Relaxed structures: AlB5N6

In AlB5N6, every Al atom was replaced by Sc or In. Each began in the structure of AlB5N6, and the atoms and the lattice relaxed within its symmetry.

ScB5N6 (P-62m), held on the lattice of AlB5N6, relaxed in PBE+D3(BJ) (VASP):
{"group": "P-62m", "cell": {"a": 4.527, "c": 6.423}, "sites": [["B", "2c", "1/3", "2/3", 0], ["B", "3g", 0, 0.6658, 0.5], ["N", "3f", 0, 0.5771, 0], ["N", "3g", 0, 0.3319, 0.5], ["Sc", "1a", 0, 0, 0]]}
